Relaxed structures from a DFT study of Ir on W's site in WS2 (P63/mmc)

They can include metastable forms and reference structures, such as a clean host or a free molecule. Learned potentials proposed many of the starting structures, and made any amorphous part.

A periodic cell (IrS36W17, charge -1), relaxed in r2SCAN+rVV10:
54
Lattice="9.5115 0 0 4.7557 8.2372 0 0 0 12.4942" pbc="T T T"
S 1.827 0.741 1.379
S 4.797 0.885 1.546
S 7.861 0.941 1.525
S 3.075 3.654 1.615
S 6.293 3.708 1.597
S 8.008 6.298 1.566
S 4.741 6.383 1.561
S 11.098 6.356 1.597
S 9.452 3.496 1.811
Ir 9.704 1.332 2.888
W 3.165 1.751 3.095
W 6.258 1.902 3.126
W 4.696 4.567 3.141
W 6.444 7.268 3.065
W 9.533 7.294 3.141
W 12.66 7.36 3.102
W 7.841 4.583 3.239
W 11.012 4.579 3.23
S 8.024 1.093 4.533
S 1.639 0.835 4.63
S 4.76 6.446 4.643
S 4.76 0.897 4.691
S 3.111 3.612 4.692
S 6.239 3.68 4.74
S 7.933 6.442 4.728
S 11.141 6.465 4.708
S 9.453 3.873 4.888
S 3.165 1.823 7.808
S 6.336 1.825 7.807
S 9.508 1.823 7.807
S 4.746 4.573 7.805
S 7.919 4.569 7.803
S 11.09 4.571 7.801
S 6.334 7.315 7.809
S 9.508 7.316 7.806
S 12.676 7.319 7.807
W 1.586 0.913 9.369
W 4.757 0.914 9.367
W 7.927 0.916 9.368
W 3.167 3.661 9.365
W 6.339 3.662 9.366
W 9.511 3.661 9.362
W 4.754 6.406 9.367
W 7.927 6.402 9.363
W 11.097 6.403 9.366
S 3.167 1.826 10.925
S 6.335 1.826 10.925
S 9.507 1.826 10.927
S 4.746 4.57 10.926
S 7.922 4.567 10.924
S 11.087 4.569 10.925
S 6.337 7.309 10.923
S 9.506 7.312 10.924
S 12.674 7.315 10.926

A periodic cell (IrS36W17, charge -1, atomic moments summing to 1.7 μB), relaxed in r2SCAN+rVV10:
54
Lattice="9.5115 0 0 4.7557 8.2372 0 0 0 12.4942" pbc="T T T"
S 1.754 0.817 1.454
S 7.763 0.848 1.451
S 4.757 0.872 1.534
S 3.134 3.677 1.61
S 6.366 3.688 1.606
S 7.975 6.331 1.576
S 11.057 6.332 1.577
S 4.762 6.379 1.555
S 9.5 3.505 1.801
Ir 9.513 1.324 2.861
W 3.223 1.817 3.109
W 6.266 1.833 3.106
W 4.746 4.572 3.14
W 6.407 7.298 3.084
W 9.514 7.296 3.143
W 12.625 7.311 3.082
W 7.91 4.6 3.238
W 11.08 4.598 3.236
S 1.587 0.943 4.585
S 7.939 0.974 4.568
S 4.757 6.441 4.649
S 4.757 0.89 4.703
S 3.179 3.644 4.71
S 6.316 3.647 4.717
S 7.917 6.461 4.731
S 11.124 6.463 4.72
S 9.504 3.874 4.887
S 3.167 1.824 7.809
S 6.34 1.824 7.809
S 9.509 1.823 7.809
S 4.753 4.573 7.807
S 7.923 4.57 7.805
S 11.094 4.57 7.803
S 6.337 7.318 7.81
S 9.51 7.317 7.807
S 12.681 7.318 7.809
W 1.588 0.914 9.371
W 4.759 0.914 9.368
W 7.93 0.914 9.371
W 3.172 3.662 9.367
W 6.344 3.661 9.368
W 9.515 3.661 9.364
W 4.759 6.405 9.369
W 7.929 6.403 9.365
W 11.1 6.403 9.366
S 3.17 1.827 10.926
S 6.338 1.826 10.927
S 9.509 1.826 10.93
S 4.753 4.57 10.928
S 7.926 4.568 10.926
S 11.092 4.569 10.926
S 6.341 7.312 10.927
S 9.509 7.312 10.925
S 12.678 7.313 10.927

A periodic cell (IrS36W17, charge +1), relaxed in r2SCAN+rVV10:
54
Lattice="9.5115 0 0 4.7557 8.2372 0 0 0 12.4942" pbc="T T T"
S 9.522 3.816 1.515
S 4.769 6.32 1.54
S 7.943 6.443 1.53
S 11.102 6.449 1.538
S 1.49 0.912 1.647
S 4.765 0.932 1.562
S 3.16 3.64 1.571
S 6.385 3.638 1.571
S 8.061 0.916 1.655
W 3.167 1.811 3.124
W 6.359 1.812 3.123
Ir 9.53 2.115 3.122
W 4.767 4.531 3.123
W 7.952 4.647 3.123
W 11.087 4.633 3.121
W 6.314 7.196 3.123
W 12.723 7.206 3.121
W 9.514 7.348 3.123
S 1.49 0.911 4.602
S 8.063 0.914 4.59
S 4.766 0.931 4.684
S 3.159 3.641 4.675
S 6.386 3.637 4.676
S 9.525 3.815 4.729
S 4.768 6.32 4.705
S 7.943 6.443 4.716
S 11.104 6.447 4.706
S 3.18 1.83 7.812
S 6.353 1.83 7.812
S 9.523 1.833 7.814
S 4.767 4.574 7.814
S 7.936 4.578 7.814
S 11.109 4.579 7.813
S 6.352 7.325 7.813
S 9.523 7.326 7.814
S 12.695 7.324 7.813
W 1.602 0.923 9.371
W 4.773 0.923 9.37
W 7.944 0.922 9.37
W 3.188 3.665 9.37
W 6.359 3.665 9.37
W 9.529 3.669 9.37
W 4.774 6.412 9.37
W 7.944 6.415 9.37
W 11.115 6.415 9.37
S 3.181 1.831 10.929
S 6.353 1.829 10.929
S 9.523 1.834 10.927
S 4.767 4.574 10.927
S 7.936 4.579 10.925
S 11.109 4.579 10.926
S 6.352 7.324 10.928
S 9.524 7.325 10.927
S 12.695 7.323 10.927

A periodic cell (IrS36W17, charge +1, atomic moments summing to 1.8 μB), relaxed in r2SCAN+rVV10:
54
Lattice="9.5115 0 0 4.7557 8.2372 0 0 0 12.4942" pbc="T T T"
S 4.764 0.915 1.546
S 7.955 6.428 1.535
S 11.099 6.423 1.543
S 7.929 0.893 1.581
S 1.529 0.95 1.643
S 3.2 3.669 1.562
S 6.381 3.659 1.564
S 9.538 3.712 1.574
S 4.777 6.391 1.557
W 3.223 1.845 3.124
W 6.328 1.817 3.123
Ir 9.408 1.918 3.122
W 4.785 4.566 3.123
W 7.943 4.627 3.124
W 11.149 4.619 3.122
W 6.366 7.261 3.122
W 9.517 7.332 3.123
W 12.686 7.261 3.122
S 1.53 0.95 4.606
S 4.764 0.914 4.701
S 7.929 0.892 4.664
S 3.2 3.669 4.683
S 6.382 3.658 4.682
S 9.538 3.712 4.671
S 4.777 6.39 4.688
S 7.955 6.429 4.711
S 11.1 6.423 4.701
S 3.183 1.834 7.812
S 6.354 1.834 7.813
S 9.525 1.836 7.814
S 4.77 4.581 7.813
S 7.94 4.582 7.813
S 11.111 4.581 7.813
S 6.355 7.328 7.812
S 9.525 7.328 7.813
S 12.696 7.327 7.813
W 1.604 0.926 9.371
W 4.775 0.926 9.37
W 7.946 0.926 9.37
W 3.191 3.671 9.37
W 6.362 3.671 9.37
W 9.531 3.672 9.37
W 4.776 6.417 9.37
W 7.946 6.418 9.37
W 11.117 6.417 9.37
S 3.183 1.835 10.928
S 6.354 1.835 10.928
S 9.525 1.836 10.926
S 4.77 4.58 10.927
S 7.94 4.581 10.927
S 11.11 4.581 10.927
S 6.355 7.328 10.928
S 9.526 7.327 10.927
S 12.696 7.327 10.927

A periodic cell (IrS36W17, charge +3), relaxed in r2SCAN+rVV10:
54
Lattice="9.5115 0 0 4.7557 8.2372 0 0 0 12.4942" pbc="T T T"
S 7.942 6.417 1.535
S 11.089 6.418 1.548
S 1.542 0.902 1.611
S 4.754 0.918 1.563
S 7.989 0.922 1.619
S 3.164 3.645 1.567
S 6.354 3.645 1.564
S 9.506 3.73 1.556
S 4.757 6.375 1.552
W 3.169 1.816 3.129
W 6.329 1.82 3.129
Ir 9.527 1.955 3.131
W 4.756 4.558 3.123
W 7.913 4.616 3.127
W 11.092 4.601 3.125
W 6.346 7.239 3.121
W 9.506 7.328 3.126
W 12.678 7.258 3.117
S 7.987 0.915 4.633
S 1.549 0.901 4.65
S 4.755 0.919 4.692
S 6.352 3.648 4.687
S 3.163 3.654 4.682
S 9.508 3.728 4.693
S 4.753 6.373 4.692
S 7.938 6.422 4.715
S 11.092 6.423 4.698
S 3.169 1.823 7.819
S 6.338 1.822 7.819
S 9.51 1.827 7.82
S 4.753 4.574 7.819
S 7.927 4.574 7.818
S 11.092 4.572 7.817
S 6.34 7.318 7.817
S 9.507 7.319 7.819
S 12.681 7.318 7.816
W 1.591 0.917 9.371
W 4.76 0.916 9.373
W 7.932 0.919 9.369
W 3.176 3.664 9.368
W 6.348 3.663 9.366
W 9.516 3.666 9.368
W 4.76 6.413 9.371
W 7.931 6.411 9.371
W 11.101 6.41 9.367
S 3.165 1.826 10.923
S 6.34 1.828 10.921
S 9.508 1.829 10.92
S 4.754 4.573 10.917
S 7.922 4.574 10.921
S 11.095 4.576 10.92
S 6.338 7.322 10.922
S 9.51 7.316 10.921
S 12.676 7.321 10.919

A periodic cell (IrS36W17, charge -3), relaxed in r2SCAN+rVV10:
54
Lattice="9.5115 0 0 4.7557 8.2372 0 0 0 12.4942" pbc="T T T"
S 1.787 0.874 1.463
S 4.766 0.894 1.504
S 7.742 0.907 1.468
S 3.148 3.726 1.609
S 6.353 3.747 1.601
S 4.764 6.44 1.567
S 7.989 6.353 1.578
S 11.057 6.357 1.575
S 9.511 3.466 1.871
Ir 9.516 1.234 2.893
W 3.291 1.875 3.111
W 6.208 1.9 3.109
W 4.747 4.631 3.144
W 6.445 7.345 3.09
W 9.524 7.326 3.149
W 12.593 7.35 3.094
W 7.9 4.628 3.241
W 11.1 4.636 3.235
S 1.615 1.006 4.575
S 7.911 1.045 4.561
S 4.764 0.914 4.742
S 3.194 3.695 4.715
S 6.298 3.71 4.725
S 4.763 6.503 4.657
S 7.927 6.488 4.739
S 11.12 6.483 4.739
S 9.501 3.859 4.886
S 3.17 1.843 7.811
S 6.343 1.841 7.808
S 9.508 1.838 7.801
S 4.755 4.597 7.803
S 7.924 4.584 7.801
S 11.094 4.584 7.79
S 6.338 7.336 7.811
S 9.514 7.334 7.804
S 12.681 7.332 7.803
W 1.586 0.932 9.373
W 4.766 0.93 9.372
W 7.93 0.927 9.373
W 3.168 3.686 9.369
W 6.343 3.674 9.371
W 9.519 3.675 9.364
W 4.759 6.426 9.373
W 7.932 6.419 9.366
W 11.1 6.41 9.366
S 3.171 1.847 10.931
S 6.344 1.844 10.937
S 9.509 1.84 10.936
S 4.755 4.591 10.934
S 7.926 4.582 10.93
S 11.09 4.586 10.937
S 6.344 7.333 10.934
S 9.513 7.326 10.93
S 12.676 7.33 10.938

A periodic cell (IrS36W17, charge -2, atomic moments summing to 0.8 μB), relaxed in r2SCAN+rVV10:
54
Lattice="9.5115 0 0 4.7557 8.2372 0 0 0 12.4942" pbc="T T T"
S 1.806 0.772 1.411
S 4.778 0.865 1.52
S 7.792 0.903 1.491
S 3.113 3.663 1.608
S 6.326 3.709 1.595
S 8.002 6.3 1.568
S 11.08 6.339 1.577
S 4.751 6.387 1.56
S 9.489 3.45 1.839
Ir 9.597 1.245 2.88
W 3.228 1.786 3.099
W 6.226 1.881 3.112
W 4.724 4.577 3.138
W 6.445 7.278 3.072
W 9.531 7.288 3.14
W 12.625 7.336 3.092
W 7.875 4.58 3.236
W 11.061 4.596 3.227
S 7.963 1.048 4.539
S 1.631 0.889 4.604
S 4.76 6.45 4.644
S 4.758 0.881 4.712
S 3.154 3.624 4.695
S 6.271 3.677 4.726
S 7.934 6.442 4.726
S 11.134 6.457 4.723
S 9.482 3.836 4.879
S 3.169 1.821 7.804
S 6.341 1.822 7.803
S 9.51 1.82 7.801
S 4.752 4.572 7.8
S 7.924 4.564 7.797
S 11.094 4.566 7.794
S 6.338 7.313 7.805
S 9.512 7.313 7.8
S 12.681 7.314 7.802
W 1.588 0.91 9.366
W 4.761 0.911 9.365
W 7.931 0.91 9.366
W 3.171 3.659 9.363
W 6.344 3.657 9.364
W 9.516 3.657 9.359
W 4.758 6.403 9.365
W 7.931 6.397 9.36
W 11.101 6.397 9.362
S 3.171 1.824 10.924
S 6.341 1.823 10.925
S 9.51 1.821 10.927
S 4.752 4.568 10.925
S 7.927 4.563 10.924
S 11.092 4.565 10.926
S 6.343 7.308 10.924
S 9.511 7.308 10.922
S 12.678 7.311 10.927

A periodic cell (IrS36W17, atomic moments summing to 0.9 μB), relaxed in r2SCAN+rVV10:
54
Lattice="9.5115 0 0 4.7557 8.2372 0 0 0 12.4942" pbc="T T T"
S 1.774 0.767 1.414
S 7.837 0.893 1.492
S 4.774 0.885 1.554
S 3.098 3.66 1.611
S 6.34 3.684 1.604
S 7.989 6.322 1.567
S 4.748 6.364 1.55
S 11.084 6.353 1.589
S 9.474 3.546 1.765
Ir 9.63 1.409 2.867
W 3.16 1.774 3.102
W 6.283 1.853 3.121
W 4.723 4.556 3.14
W 6.408 7.271 3.071
W 9.522 7.299 3.141
W 12.663 7.333 3.091
W 7.886 4.599 3.238
W 11.034 4.582 3.231
S 1.597 0.871 4.608
S 7.99 1.019 4.56
S 4.758 6.428 4.647
S 4.75 0.897 4.684
S 3.135 3.623 4.703
S 6.291 3.653 4.73
S 7.922 6.457 4.728
S 11.139 6.467 4.706
S 9.48 3.913 4.897
S 3.165 1.822 7.81
S 6.337 1.822 7.81
S 9.508 1.822 7.811
S 4.749 4.57 7.809
S 7.919 4.569 7.809
S 11.092 4.57 7.807
S 6.335 7.315 7.812
S 9.508 7.315 7.81
S 12.678 7.316 7.81
W 1.587 0.912 9.371
W 4.758 0.912 9.368
W 7.928 0.913 9.37
W 3.17 3.659 9.368
W 6.341 3.659 9.368
W 9.513 3.66 9.365
W 4.756 6.404 9.369
W 7.928 6.402 9.367
W 11.098 6.403 9.367
S 3.168 1.825 10.925
S 6.336 1.824 10.925
S 9.507 1.825 10.928
S 4.749 4.568 10.927
S 7.923 4.566 10.925
S 11.09 4.567 10.926
S 6.337 7.309 10.925
S 9.507 7.311 10.925
S 12.676 7.313 10.927

A periodic cell (IrS36W17, atomic moments summing to 2.5 μB), relaxed in r2SCAN+rVV10:
54
Lattice="9.5115 0 0 4.7557 8.2372 0 0 0 12.4942" pbc="T T T"
S 1.681 0.87 1.537
S 4.757 0.88 1.545
S 7.841 0.891 1.538
S 3.164 3.667 1.579
S 6.335 3.674 1.575
S 4.761 6.414 1.57
S 7.95 6.382 1.55
S 11.082 6.376 1.56
S 9.5 3.576 1.668
Ir 9.51 1.48 3.05
W 3.22 1.826 3.123
W 6.275 1.836 3.121
W 4.746 4.581 3.13
W 6.391 7.303 3.116
W 9.511 7.293 3.131
W 12.64 7.312 3.117
W 7.89 4.599 3.155
W 11.103 4.588 3.153
S 1.641 0.904 4.668
S 4.758 0.885 4.703
S 7.883 0.927 4.656
S 3.174 3.659 4.691
S 6.323 3.664 4.695
S 9.499 3.676 4.696
S 4.758 6.428 4.673
S 7.936 6.414 4.717
S 11.098 6.409 4.704
S 3.168 1.822 7.81
S 6.339 1.822 7.81
S 9.509 1.821 7.81
S 4.753 4.569 7.809
S 7.924 4.566 7.808
S 11.093 4.567 7.808
S 6.338 7.313 7.81
S 9.51 7.313 7.81
S 12.679 7.313 7.81
W 1.588 0.911 9.369
W 4.76 0.911 9.368
W 7.93 0.911 9.369
W 3.173 3.658 9.367
W 6.344 3.658 9.367
W 9.515 3.657 9.367
W 4.759 6.403 9.368
W 7.93 6.401 9.367
W 11.1 6.401 9.367
S 3.169 1.823 10.925
S 6.338 1.822 10.926
S 9.509 1.821 10.927
S 4.753 4.568 10.926
S 7.925 4.566 10.926
S 11.092 4.566 10.927
S 6.339 7.311 10.925
S 9.509 7.311 10.925
S 12.678 7.312 10.926

A periodic cell (IrS36W17, charge +2, atomic moments summing to 0.9 μB), relaxed in r2SCAN+rVV10:
54
Lattice="9.5115 0 0 4.7557 8.2372 0 0 0 12.4942" pbc="T T T"
S 9.521 3.777 1.534
S 4.769 6.353 1.546
S 7.949 6.434 1.533
S 11.1 6.435 1.543
S 1.519 0.913 1.63
S 4.767 0.929 1.562
S 8.028 0.921 1.633
S 3.169 3.645 1.568
S 6.375 3.646 1.565
W 3.174 1.818 3.126
W 6.352 1.82 3.125
Ir 9.527 2.045 3.126
W 4.767 4.548 3.122
W 7.94 4.633 3.124
W 11.097 4.618 3.123
W 6.338 7.222 3.121
W 12.704 7.234 3.118
W 9.516 7.342 3.123
S 1.522 0.91 4.623
S 8.027 0.916 4.613
S 4.768 0.929 4.687
S 3.169 3.65 4.678
S 6.375 3.647 4.681
S 9.522 3.776 4.712
S 4.767 6.352 4.696
S 7.947 6.435 4.714
S 11.103 6.438 4.701
S 3.181 1.83 7.815
S 6.352 1.829 7.815
S 9.523 1.833 7.817
S 4.767 4.578 7.816
S 7.939 4.58 7.815
S 11.107 4.579 7.815
S 6.353 7.325 7.815
S 9.521 7.326 7.816
S 12.694 7.324 7.814
W 1.603 0.923 9.371
W 4.773 0.923 9.372
W 7.945 0.924 9.37
W 3.189 3.668 9.369
W 6.36 3.668 9.368
W 9.529 3.671 9.369
W 4.774 6.416 9.37
W 7.944 6.416 9.37
W 11.115 6.416 9.368
S 3.18 1.832 10.926
S 6.353 1.832 10.925
S 9.522 1.834 10.923
S 4.767 4.577 10.922
S 7.936 4.58 10.924
S 11.109 4.581 10.923
S 6.352 7.326 10.925
S 9.524 7.323 10.925
S 12.692 7.325 10.923

A periodic cell (IrS36W17, atomic moments summing to 0.8 μB), relaxed in r2SCAN+rVV10:
54
Lattice="9.5115 0 0 4.7557 8.2372 0 0 0 12.4942" pbc="T T T"
S 1.601 0.823 1.497
S 4.779 0.921 1.545
S 9.487 3.786 1.533
S 4.738 6.303 1.518
S 7.934 6.421 1.516
S 11.079 6.424 1.531
S 8.066 0.883 1.643
S 3.12 3.621 1.557
S 6.371 3.632 1.57
W 3.139 1.775 3.078
W 6.367 1.79 3.111
W 4.734 4.516 3.103
W 11.045 4.611 3.118
W 7.935 4.654 3.133
W 6.295 7.208 3.073
W 12.701 7.194 3.104
W 9.497 7.339 3.104
Ir 9.349 2.179 3.201
S 1.449 0.913 4.525
S 7.998 0.871 4.627
S 3.126 3.605 4.645
S 4.746 0.927 4.652
S 6.346 3.633 4.662
S 4.755 6.312 4.67
S 11.087 6.439 4.69
S 7.902 6.468 4.69
S 9.49 3.87 4.775
S 3.169 1.826 7.802
S 6.341 1.826 7.801
S 9.512 1.829 7.802
S 4.755 4.57 7.803
S 7.923 4.576 7.804
S 11.099 4.574 7.803
S 6.34 7.321 7.803
S 9.511 7.321 7.804
S 12.684 7.319 7.803
W 1.591 0.918 9.363
W 4.761 0.918 9.361
W 7.934 0.918 9.36
W 3.176 3.66 9.361
W 6.347 3.661 9.361
W 9.517 3.665 9.359
W 4.762 6.407 9.36
W 7.931 6.411 9.362
W 11.104 6.41 9.36
S 3.17 1.826 10.922
S 6.343 1.826 10.92
S 9.511 1.83 10.918
S 4.756 4.569 10.919
S 7.925 4.574 10.916
S 11.097 4.574 10.918
S 6.34 7.319 10.92
S 9.513 7.32 10.919
S 12.684 7.319 10.919

A periodic cell (IrS36W17, charge -2, atomic moments summing to 0.9 μB), relaxed in r2SCAN+rVV10:
54
Lattice="9.5115 0 0 4.7557 8.2372 0 0 0 12.4942" pbc="T T T"
S 1.712 0.828 1.45
S 9.459 3.887 1.453
S 7.945 6.466 1.504
S 4.846 0.961 1.573
S 3.162 3.709 1.555
S 6.311 3.67 1.601
S 4.705 6.451 1.602
S 11.133 6.536 1.57
S 8.123 1.078 1.86
Ir 10.027 2.171 2.893
W 3.195 1.798 3.076
W 4.722 4.605 3.136
W 7.837 4.704 3.108
W 11.036 4.685 3.075
W 6.366 7.252 3.108
W 9.502 7.365 3.128
W 6.311 1.872 3.225
W 12.658 7.347 3.227
S 1.534 0.91 4.576
S 3.109 3.677 4.637
S 9.436 3.689 4.571
S 4.704 0.944 4.712
S 6.315 3.729 4.706
S 4.758 6.428 4.706
S 11.048 6.419 4.712
S 7.933 6.46 4.721
S 7.766 0.866 4.883
S 3.166 1.834 7.78
S 6.34 1.833 7.774
S 9.51 1.837 7.78
S 4.752 4.581 7.782
S 7.924 4.578 7.783
S 11.095 4.579 7.782
S 6.337 7.33 7.783
S 9.51 7.331 7.779
S 12.678 7.333 7.772
W 1.587 0.927 9.345
W 4.759 0.926 9.341
W 7.929 0.926 9.339
W 3.175 3.667 9.344
W 6.342 3.667 9.343
W 9.515 3.669 9.346
W 4.753 6.419 9.341
W 7.93 6.418 9.34
W 11.101 6.42 9.339
S 3.169 1.834 10.908
S 6.341 1.832 10.905
S 9.508 1.836 10.909
S 4.753 4.583 10.903
S 7.921 4.581 10.898
S 11.097 4.584 10.903
S 6.336 7.325 10.901
S 9.512 7.328 10.901
S 12.677 7.331 10.903

A periodic cell (IrS76W37, charge -1), relaxed in r2SCAN+rVV10:
114
Lattice="-11.0967 -8.2372 0 -12.6819 5.4914 0 -6.341 0 -12.4942" pbc="T T T"
S -28.284 -1.992 -11.118
S -7.98 0.923 -10.984
S -19.015 3.636 -10.961
S -15.765 3.565 -10.973
S -23.746 -4.597 -10.931
S -14.348 -4.585 -10.876
S -20.611 -4.524 -10.893
S -25.301 -1.853 -10.931
S -15.876 -1.872 -10.877
S -12.689 -1.861 -10.914
S -22.185 -1.815 -10.917
S -19.024 -1.841 -10.883
S -9.521 -1.837 -10.943
S -23.799 0.919 -10.919
S -20.616 0.923 -10.931
S -17.434 0.888 -10.929
S -14.245 0.873 -10.928
S -11.102 0.903 -10.949
S -17.489 -4.73 -10.674
Ir -17.24 -6.916 -9.606
W -14.243 -6.481 -9.395
W -25.332 -3.703 -9.382
W -23.765 -0.908 -9.359
W -20.61 -0.884 -9.353
W -14.262 -0.933 -9.352
W -11.09 -0.921 -9.369
W -7.942 -0.89 -9.411
W -22.198 1.842 -9.368
W -19.016 1.829 -9.384
W -15.829 1.788 -9.374
W -12.666 1.806 -9.366
W -9.583 1.895 -9.369
W -17.327 4.51 -9.441
W -12.707 -3.687 -9.35
W -22.203 -3.644 -9.347
W -19.086 -3.614 -9.251
W -17.444 -0.908 -9.331
W -15.921 -3.65 -9.249
S -7.832 1.054 -7.952
S -15.781 -7.411 -7.87
S -19.003 3.684 -7.864
S -20.667 -4.563 -7.758
S -14.306 -4.635 -7.791
S -11.101 -4.57 -7.798
S -25.341 -1.861 -7.822
S -12.673 -1.851 -7.801
S -22.194 -1.805 -7.789
S -19.056 -1.753 -7.75
S -15.844 -1.787 -7.761
S -9.484 -1.803 -7.816
S -20.608 0.949 -7.807
S -17.441 0.935 -7.8
S -14.247 0.894 -7.799
S -11.089 0.899 -7.79
S -15.815 3.612 -7.822
S -12.68 3.641 -7.798
S -17.488 -4.351 -7.602
S -17.434 -6.405 -4.687
S -14.265 -6.407 -4.681
S -11.096 -6.407 -4.679
S -22.193 -3.659 -4.684
S -19.024 -3.66 -4.685
S -15.848 -3.661 -4.683
S -12.683 -3.662 -4.679
S -9.514 -3.661 -4.682
S -20.61 -0.914 -4.682
S -17.435 -0.916 -4.684
S -14.265 -0.917 -4.68
S -11.097 -0.918 -4.683
S -7.926 -0.913 -4.687
S -4.755 -0.914 -4.685
S -19.023 1.832 -4.685
S -15.852 1.83 -4.683
S -12.682 1.829 -4.685
S -9.508 1.828 -4.688
S -14.268 4.578 -4.683
W -12.681 -7.322 -3.118
W -20.607 -4.577 -3.125
W -17.437 -4.574 -3.126
W -14.267 -4.575 -3.117
W -11.097 -4.576 -3.118
W -7.927 -4.574 -3.123
W -22.192 -1.831 -3.119
W -19.022 -1.83 -3.124
W -15.851 -1.832 -3.12
W -12.68 -1.832 -3.118
W -9.51 -1.83 -3.122
W -6.341 -1.829 -3.124
W -17.438 0.916 -3.123
W -14.266 0.914 -3.122
W -11.095 0.914 -3.125
W -7.923 0.915 -3.125
W -4.756 0.916 -3.122
W -15.852 3.661 -3.122
W -12.682 3.659 -3.125
S -14.268 -6.406 -1.56
S -11.094 -6.407 -1.555
S -22.193 -3.668 -1.566
S -19.022 -3.661 -1.563
S -15.854 -3.66 -1.558
S -12.679 -3.662 -1.554
S -9.512 -3.66 -1.558
S -6.342 -3.66 -1.561
S -20.603 -0.912 -1.563
S -17.437 -0.915 -1.561
S -14.266 -0.915 -1.558
S -11.094 -0.915 -1.559
S -7.925 -0.915 -1.562
S -4.756 -0.915 -1.562
S -15.853 1.83 -1.562
S -12.68 1.829 -1.563
S -9.509 1.828 -1.565
S -6.341 1.833 -1.563
S -14.266 4.574 -1.56

A periodic cell (IrS76W37, charge +1), relaxed in r2SCAN+rVV10:
114
Lattice="-11.0967 -8.2372 0 -12.6819 5.4914 0 -6.341 0 -12.4942" pbc="T T T"
S -17.435 -4.437 -10.982
S -9.511 -1.853 -10.955
S -15.85 3.644 -10.954
S -15.959 -7.332 -10.856
S -23.775 -4.587 -10.928
S -20.592 -4.595 -10.927
S -14.284 -4.595 -10.926
S -25.392 -1.851 -10.935
S -22.213 -1.849 -10.934
S -19.035 -1.801 -10.934
S -15.832 -1.798 -10.936
S -12.668 -1.843 -10.932
S -23.792 0.897 -10.932
S -20.63 0.889 -10.934
S -17.423 0.902 -10.937
S -14.246 0.915 -10.933
S -11.068 0.898 -10.934
S -7.816 0.904 -10.851
S -19.022 3.571 -10.949
W -14.283 -6.437 -9.371
Ir -17.436 -6.13 -9.371
W -25.377 -3.678 -9.371
W -22.187 -3.674 -9.371
W -12.691 -3.675 -9.371
W -19.01 -3.615 -9.371
W -15.862 -3.614 -9.371
W -7.898 -1.046 -9.37
W -23.801 -0.934 -9.371
W -20.633 -0.927 -9.371
W -17.43 -0.906 -9.371
W -14.243 -0.911 -9.371
W -11.075 -0.931 -9.371
W -22.209 1.82 -9.371
W -19.025 1.781 -9.371
W -15.837 1.827 -9.371
W -12.658 1.82 -9.371
W -9.495 1.805 -9.371
W -17.466 4.447 -9.371
S -15.959 -7.332 -7.885
S -7.815 0.904 -7.89
S -20.592 -4.594 -7.815
S -14.284 -4.595 -7.816
S -11.11 -4.594 -7.81
S -17.435 -4.437 -7.76
S -25.391 -1.851 -7.807
S -9.511 -1.854 -7.787
S -22.213 -1.849 -7.807
S -19.035 -1.801 -7.807
S -15.832 -1.798 -7.806
S -12.668 -1.843 -7.81
S -20.63 0.889 -7.808
S -17.422 0.901 -7.804
S -14.246 0.915 -7.809
S -11.067 0.898 -7.807
S -19.022 3.57 -7.792
S -15.849 3.644 -7.787
S -12.678 3.651 -7.813
S -17.436 -6.404 -4.682
S -14.268 -6.408 -4.685
S -11.097 -6.406 -4.686
S -22.193 -3.661 -4.683
S -19.022 -3.659 -4.681
S -15.851 -3.659 -4.681
S -12.683 -3.661 -4.685
S -9.51 -3.661 -4.686
S -20.607 -0.915 -4.683
S -17.437 -0.915 -4.681
S -14.268 -0.914 -4.684
S -11.096 -0.914 -4.687
S -7.924 -0.913 -4.686
S -4.755 -0.913 -4.684
S -19.022 1.829 -4.683
S -15.853 1.831 -4.683
S -12.681 1.832 -4.685
S -9.509 1.831 -4.686
S -14.266 4.576 -4.684
W -12.681 -7.321 -3.125
W -20.608 -4.576 -3.123
W -17.437 -4.575 -3.121
W -14.266 -4.577 -3.123
W -11.096 -4.575 -3.126
W -7.926 -4.577 -3.123
W -22.193 -1.83 -3.124
W -19.023 -1.83 -3.121
W -15.852 -1.83 -3.121
W -12.681 -1.829 -3.126
W -9.51 -1.829 -3.127
W -6.34 -1.83 -3.125
W -17.437 0.916 -3.122
W -14.267 0.916 -3.124
W -11.095 0.916 -3.126
W -7.925 0.917 -3.123
W -4.755 0.916 -3.122
W -15.852 3.661 -3.123
W -12.681 3.661 -3.123
S -14.264 -6.408 -1.561
S -11.096 -6.404 -1.566
S -22.193 -3.659 -1.562
S -19.023 -3.661 -1.561
S -15.85 -3.661 -1.562
S -12.681 -3.659 -1.565
S -9.511 -3.658 -1.566
S -6.341 -3.66 -1.563
S -20.61 -0.916 -1.561
S -17.437 -0.915 -1.561
S -14.265 -0.914 -1.563
S -11.095 -0.915 -1.566
S -7.925 -0.915 -1.565
S -4.756 -0.915 -1.563
S -15.851 1.831 -1.563
S -12.681 1.829 -1.564
S -9.511 1.83 -1.564
S -6.34 1.831 -1.561
S -14.266 4.578 -1.562
